Relaxed structures: Pd2P

In Pd2P, a fraction x of the P atoms was replaced by Bi. Every composition used one cell of 12 atoms with 4 of these sites, and the atoms and the lattice relaxed.

Pd2P (Cmc21), relaxed in HISS:
{"group": "Cmc2_1", "cell": {"a": 3.203, "b": 16.807, "c": 6.362}, "sites": [["P", "4a", 0, 0.198, 0.244], ["P", "4a", 0, 0.4437, 0.1833], ["Pd", "4a", 0, 0.0451, 0.9515], ["Pd", "4a", 0, 0.1586, 0.6177], ["Pd", "4a", 0, 0.3128, 0.4796], ["Pd", "4a", 0, 0.4184, 0.8149]]}

Pd8BiP3 (Cm), relaxed in PBEsol:
{"group": "Cm", "cell": {"a": 16.285, "b": 3.705, "c": 6.228, "beta": 94.13}, "sites": [["Bi", "2a", 0.2982, 0.5, 0.6905], ["P", "2a", 0.0672, 0.5, 0.7191], ["P", "2a", 0.1725, 0, 0.2378], ["P", "2a", 0.4382, 0, 0.2093], ["Pd", "2a", 0.0519, 0, 0.983], ["Pd", "2a", 0.0739, 0.5, 0.3424], ["Pd", "2a", 0.1583, 0, 0.6147], ["Pd", "2a", 0.1795, 0.5, 0.9984], ["Pd", "2a", 0.3098, 0, 0.3784], ["Pd", "2a", 0.3593, 0.5, 0.0969], ["Pd", "2a", 0.4344, 0, 0.8273], ["Pd", "2a", 0.4568, 0.5, 0.4839]]}

Pd8BiP3 (Cm), relaxed in HSE06:
{"group": "Cm", "cell": {"a": 16.476, "b": 3.725, "c": 6.227, "beta": 94.9}, "sites": [["Bi", "2a", 0.2982, 0.5, 0.6904], ["P", "2a", 0.0669, 0.5, 0.7166], ["P", "2a", 0.1716, 0, 0.2364], ["P", "2a", 0.4358, 0, 0.2148], ["Pd", "2a", 0.0547, 0, 0.9737], ["Pd", "2a", 0.0714, 0.5, 0.3408], ["Pd", "2a", 0.1604, 0, 0.6103], ["Pd", "2a", 0.1797, 0.5, 0.9997], ["Pd", "2a", 0.3085, 0, 0.378], ["Pd", "2a", 0.36, 0.5, 0.0979], ["Pd", "2a", 0.4361, 0, 0.8352], ["Pd", "2a", 0.4568, 0.5, 0.488]]}

Pd4BiP (Cm), unstable to distortion according to a learned potential, relaxed in PBEsol:
{"group": "Cm", "cell": {"a": 17.746, "b": 3.38, "c": 6.678, "beta": 92.45}, "sites": [["Bi", "2a", 0.0623, 0.5, 0.7149], ["Bi", "2a", 0.3005, 0.5, 0.7019], ["P", "2a", 0.189, 0, 0.2418], ["P", "2a", 0.4364, 0, 0.1951], ["Pd", "2a", 0.0175, 0, 0.0671], ["Pd", "2a", 0.0972, 0.5, 0.3184], ["Pd", "2a", 0.1779, 0, 0.6017], ["Pd", "2a", 0.1866, 0.5, 0.994], ["Pd", "2a", 0.3121, 0, 0.3835], ["Pd", "2a", 0.3491, 0.5, 0.0925], ["Pd", "2a", 0.4214, 0, 0.8197], ["Pd", "2a", 0.4501, 0.5, 0.4511]]}

Pd4BiP (Cm), unstable to distortion according to a learned potential, relaxed in HSE06:
{"group": "Cm", "cell": {"a": 17.91, "b": 3.359, "c": 6.752, "beta": 92.14}, "sites": [["Bi", "2a", 0.0624, 0.5, 0.7144], ["Bi", "2a", 0.3005, 0.5, 0.7041], ["P", "2a", 0.1888, 0, 0.2467], ["P", "2a", 0.4364, 0, 0.1915], ["Pd", "2a", 0.0179, 0, 0.0632], ["Pd", "2a", 0.0974, 0.5, 0.3218], ["Pd", "2a", 0.1784, 0, 0.6058], ["Pd", "2a", 0.1859, 0.5, 0.9986], ["Pd", "2a", 0.3105, 0, 0.3846], ["Pd", "2a", 0.3499, 0.5, 0.0917], ["Pd", "2a", 0.4217, 0, 0.8154], ["Pd", "2a", 0.4503, 0.5, 0.4441]]}

Pd4BiP (Cm), unstable to distortion according to a learned potential, relaxed in HISS:
{"group": "Cm", "cell": {"a": 17.909, "b": 3.335, "c": 6.744, "beta": 92.1}, "sites": [["Bi", "2a", 0.0621, 0.5, 0.714], ["Bi", "2a", 0.2999, 0.5, 0.7062], ["P", "2a", 0.189, 0, 0.2484], ["P", "2a", 0.4368, 0, 0.1913], ["Pd", "2a", 0.0174, 0, 0.0601], ["Pd", "2a", 0.0975, 0.5, 0.322], ["Pd", "2a", 0.1785, 0, 0.6075], ["Pd", "2a", 0.1858, 0.5, 0.0001], ["Pd", "2a", 0.3103, 0, 0.3865], ["Pd", "2a", 0.3506, 0.5, 0.0921], ["Pd", "2a", 0.4213, 0, 0.8113], ["Pd", "2a", 0.4508, 0.5, 0.4423]]}

Pd8Bi3P (Cm), unstable to distortion according to a learned potential, relaxed in PBEsol:
{"group": "Cm", "cell": {"a": 17.465, "b": 3.465, "c": 6.953, "beta": 90.55}, "sites": [["Bi", "2a", 0.0489, 0.5, 0.6835], ["Bi", "2a", 0.2096, 0, 0.2249], ["Bi", "2a", 0.2943, 0.5, 0.7332], ["P", "2a", 0.4451, 0, 0.1881], ["Pd", "2a", 0.0243, 0, 0.0298], ["Pd", "2a", 0.0834, 0.5, 0.31], ["Pd", "2a", 0.161, 0.5, 0.9476], ["Pd", "2a", 0.1724, 0, 0.6048], ["Pd", "2a", 0.3402, 0, 0.4524], ["Pd", "2a", 0.3465, 0.5, 0.1276], ["Pd", "2a", 0.4132, 0, 0.8549], ["Pd", "2a", 0.4611, 0.5, 0.425]]}

Pd8Bi3P (Cm), unstable to distortion according to a learned potential, relaxed in HSE06:
{"group": "Cm", "cell": {"a": 17.641, "b": 3.456, "c": 6.995, "beta": 90.54}, "sites": [["Bi", "2a", 0.0509, 0.5, 0.6852], ["Bi", "2a", 0.2085, 0, 0.2274], ["Bi", "2a", 0.2949, 0.5, 0.7328], ["P", "2a", 0.4435, 0, 0.1866], ["Pd", "2a", 0.023, 0, 0.0309], ["Pd", "2a", 0.0835, 0.5, 0.3121], ["Pd", "2a", 0.1634, 0.5, 0.9495], ["Pd", "2a", 0.1734, 0, 0.6064], ["Pd", "2a", 0.3379, 0, 0.4522], ["Pd", "2a", 0.3459, 0.5, 0.125], ["Pd", "2a", 0.4144, 0, 0.8499], ["Pd", "2a", 0.4606, 0.5, 0.4239]]}

Pd2Bi (Cmc21), relaxed in HISS:
{"group": "Cmc2_1", "cell": {"a": 3.448, "b": 18.124, "c": 7.155}, "sites": [["Bi", "4a", 0, 0.2053, 0.2255], ["Bi", "4a", 0, 0.4427, 0.1919], ["Pd", "4a", 0, 0.041, 0.0025], ["Pd", "4a", 0, 0.1755, 0.6031], ["Pd", "4a", 0, 0.3307, 0.447], ["Pd", "4a", 0, 0.4147, 0.8208]]}
